Relaxed structures: PdFeOTe

Films of PdFeOTe with (101) faces were cut to different thicknesses. Each has the bulk's composition, and bare surfaces. Indices refer to the conventional cell of the ordered crystal (P4/nmm). The in-plane lattice was held at the bulk's, and all atoms relaxed.

PdFeOTe (P4/nmm), spin-polarized, relaxed in r2SCAN (doubtful):
{"group": "P4/nmm", "origin": 2, "cell": {"a": 3.889, "c": 9.059}, "sites": [["Fe", "2c", 0.25, 0.25, 0.9396], ["O", "2a", 0.25, 0.75, 0], ["Pd", "2c", 0.25, 0.25, 0.6517], ["Te", "2c", 0.25, 0.25, 0.3498]]}

The (101) surface of PdFeOTe (P4/nmm), 3.5 Å film, spin-polarized, relaxed in PBEsol (doubtful: the cells may differ in a second way, such as a distortion that only some of them made, so their differences needn't come from the stated change):
8
Lattice="9.1419 0 0 0 3.8714 0 0 0 15.9239" pbc="T T F"
Te 4.845 1.936 6.396
Pd 3.389 0 7.087
Fe 6.965 1.936 7.84
O 6.98 0 7.948
O 8.845 1.936 7.976
Fe 8.86 0 8.084
Pd 3.294 1.936 8.837
Te 1.838 0 9.528

The (101) surface of PdFeOTe (P4/nmm), 3.5 Å film, spin-polarized, relaxed in r2SCAN (doubtful: the cells may differ in a second way, such as a distortion that only some of them made, so their differences needn't come from the stated change):
8
Lattice="9.8585 0 0 0 3.889 0 0 0 15.9239" pbc="T T F"
Te 5.217 1.944 6.411
Pd 3.753 0 7.102
O 7.651 0 7.828
Fe 7.518 1.944 7.756
O 9.415 1.944 8.095
Fe 9.548 0 8.168
Pd 3.454 1.944 8.822
Te 1.99 0 9.513

The (101) surface of PdFeOTe (P4/nmm), 7.0 Å film, spin-polarized, relaxed in PBEsol:
16
Lattice="9.1419 0 0 0 3.8714 0 0 0 19.4311" pbc="T T F"
Te 2.675 1.936 6.588
O 8.261 1.936 7.071
Fe 8.484 0 7.251
Pd 4.922 1.936 7.915
Pd 1.762 0 8.14
Fe 7.425 1.936 8.738
O 7.397 0 8.881
Te 4.105 0 9.557
Te 0.939 1.936 9.874
O 6.789 1.936 10.55
Fe 6.761 0 10.693
Pd 3.282 1.936 11.291
Pd 0.122 0 11.517
Fe 5.702 1.936 12.18
O 5.925 0 12.36
Te 2.369 0 12.844

The (101) surface of PdFeOTe (P4/nmm), 7.0 Å film, spin-polarized, relaxed in r2SCAN (doubtful):
16
Lattice="9.8585 0 0 0 3.889 0 0 0 19.4311" pbc="T T F"
Te 2.55 1.944 6.54
O 8.849 1.944 7.166
Fe 9.151 0 7.313
Pd 4.951 1.944 7.748
Pd 1.868 0 8.241
Fe 7.462 1.944 8.608
O 7.785 0 8.762
Te 4.321 0 9.423
Te 1.118 1.944 10.008
O 7.513 1.944 10.669
Fe 7.836 0 10.823
Pd 3.571 1.944 11.19
Pd 0.488 0 11.683
Fe 6.146 1.944 12.118
O 6.448 0 12.265
Te 2.89 0 12.891

The (101) surface of PdFeOTe (P4/nmm), 10.5 Å film, spin-polarized, relaxed in PBEsol (doubtful: the cells may differ in a second way, such as a distortion that only some of them made, so their differences needn't come from the stated change):
24
Lattice="9.1419 0 0 0 3.8714 0 0 0 22.9382" pbc="T T F"
Te 2.229 1.936 6.394
O 7.864 1.936 6.979
Fe 8.203 0 7.195
Pd 1.507 0 8.01
Pd 4.267 1.936 8.026
Fe 6.911 1.936 8.606
O 6.894 0 8.67
Te 0.518 1.936 9.614
Te 3.858 0 9.75
Fe 6.378 0 10.53
O 6.431 1.936 10.509
Pd 2.686 1.936 11.234
Pd 0.719 0 11.704
O 6.116 0 12.43
Fe 6.168 1.936 12.408
Te 8.689 1.936 13.189
Te 2.887 0 13.324
Fe 5.636 0 14.333
O 5.653 1.936 14.268
Pd 8.28 0 14.913
Pd 1.898 1.936 14.929
Fe 4.343 1.936 15.744
O 4.682 0 15.959
Te 1.175 0 16.544
